Computed properties of Cd2ZnTe3 (Pm)

Cd2ZnTe3 was modelled from Cd2HgTe3 (Pm; itself made from CdTe by substitution) by replacing Hg by Zn.

How was it computed?
VASP relaxed the cell in r2SCAN, with PBE PAW potentials (Zn, Cd, Te), a 450 eV cutoff, Gaussian smearing of 0.02 eV. That geometry also served for the hybrid HSE06+D3(BJ) (VASP). A copy was also relaxed with PBEsol (Quantum ESPRESSO).

Computing times, on virtual CPUs of a shared Intel Xeon server
Method | k-points | One run
r2SCAN (VASP) | 3×6×2 | not given
r2SCAN (GPAW) | 3×6×2 | 6 min on 8 CPUs
PBEsol (Quantum ESPRESSO) | 3×6×2 | not given
rSCAN (VASP) | 3×6×2 | not given
HSE06+D3(BJ) (VASP) | 2×3×1 | not given
One run is the wall time to compute the 12-atom cell from scratch, at fixed geometry with those k-points, plus any analysis of its bands, orbitals and charges, which differs between methods.

Spin-orbit coupling is left out of the properties listed below, though the crystal holds Te.

What does the calculation predict?
Property | r2SCAN | HSE06+D3(BJ) | PBEsol
Band gap (eV) | 1.25 | 1.60 | 0.72
Formation energy (eV/atom) | −0.553 | n/a | −0.365
Volume per atom (Å³) | 32.87 | n/a | 32.06
Harmonic-mean electron mass (m_e) | 0.096 | n/a | 0.062

In r2SCAN the gap is direct; the valence edge is mainly Te p; the conduction edge is mainly Te s, Cd s and Zn s.

What is known of its stability?
At 0 K, the machine-learned potential PET-OMAD-S finds no imaginary vibration in a supercell of 24 atoms.

Where are the atoms?
The crystal is monoclinic (Pm). Its primitive cell in extended XYZ format, in Å:
12
Lattice="-7.8602 0 0.0045 0 4.5197 0 0.0064 0 -11.1038" pbc="T T T"
Cd -3.966 2.26 -11.101
Cd -5.281 0 -7.28
Cd -1.247 2.26 -7.483
Cd -2.609 0 -3.708
Te -3.939 2.26 -8.272
Te -7.809 0 -8.535
Te -1.181 2.26 -4.65
Te -2.513 0 -0.882
Te -5.363 0 -4.451
Te -6.655 2.26 -0.967
Zn -7.837 0 -0.082
Zn -6.585 2.26 -3.629